Computed properties of KCu2BiCl6 (R-3)

The starting structure is a calculated one from the Alexandria database (agm004972255).

Method
Our DFT code relaxed the cell in r2SCAN, with our DFT code's soft PAW datasets, plane waves to 500 eV, Gaussian smearing of 0.02 eV. That geometry also served for the hybrid HSE06 (our DFT code). A copy was also relaxed with PBEsol (our DFT code) and the machine-learned potential PET-OMAD-S.

Computing times, on virtual CPUs of a shared AMD EPYC server
Method | k-points | One run
r2SCAN (our DFT code) | 5×5×5 | 65 s on 1 CPU
PBEsol (our DFT code) | 5×5×5 | 35 s on 1 CPU
MS2 (GPAW) | 5×5×5 | not given
TM (VASP) | 5×5×5 | not given
M08-HX (VASP) | 3×3×3 | not given
HSE06 (our DFT code) | 3×3×3 | 36 s on 2 CPUs
HSE06+BSE (VASP) | 4×4×4 | not given
PET-OMAD-S | n/a | under 1 s on 1 CPU
One run is the wall time to compute the 10-atom cell from scratch, at fixed geometry with those k-points, plus any analysis of its bands, orbitals and charges, which differs between methods. The time of a method with +BSE in its name includes its semilocal bands and screening, but not the run whose gap it borrows.

Spin-orbit coupling is left out of the properties listed below, though the crystal holds Bi.

Structure
Trigonal, R-3 (No. 148, hexagonal axes), with a = 6.889 Å, c = 21.100 Å
Cl 18f (0.0178, 0.3303, 0.2407)
K 3a (0, 0, 0)
Cu 6c (0, 0, 0.2345)
Bi 3b (0, 0, 1/2)

K has 6 Cl at 3.12 Å; Cu has 3 Cl at 2.22 Å; Bi has 6 Cl at 2.74 Å.

Properties
Band gap (eV): r2SCAN gives 2.28, HSE06 gives 3.46, PBEsol gives 2.05
Formation energy (eV/atom): r2SCAN gives −1.142, PBEsol gives −0.992, PET-OMAD-S gives −0.972
Volume per atom (Å³): r2SCAN gives 28.91, PBEsol gives 28.62, PET-OMAD-S gives 28.19
Mean static permittivity: r2SCAN gives 9.0, PBEsol gives 9.5
Bulk modulus (GPa): PBEsol gives 16, PET-OMAD-S gives 17
Harmonic-mean electron mass (m_e): r2SCAN gives 0.783, PBEsol gives 0.704
Long-wavelength refractive index: r2SCAN gives 1.89, PBEsol gives 1.97

In r2SCAN the gap is direct; the valence edge is mainly Cu d. M08-HX typically makes a semiconductor's gap 2.1 eV too wide. The hybrid M08-HX in the program VASP disagrees on the band gap, giving 6.57 eV. Excitons were added by the Bethe-Salpeter equation (HSE06+BSE, in VASP), on r2SCAN bands moved rigidly to the gap of HSE06. In tests, such excitons' binding energies lay 10 to 90% above those of published calculations. The ions are held still. In a polar crystal their screening weakens the real binding, at times severalfold if it is well under 1 eV. HSE06's gap is often 1 to 3 eV too narrow in a wide-gap crystal, and about 1 eV in a thin film, which puts the excitons too low by as much, and an index up to 15% too high. In HSE06+BSE, the lowest direct exciton's binding energy is 0.95 eV and the lowest bright exciton's energy is 2.51 eV. The binding energy counts from the smallest direct gap, and that exciton is bright.

Stability
At 0 K, r2SCAN finds no imaginary vibration at the zone centre.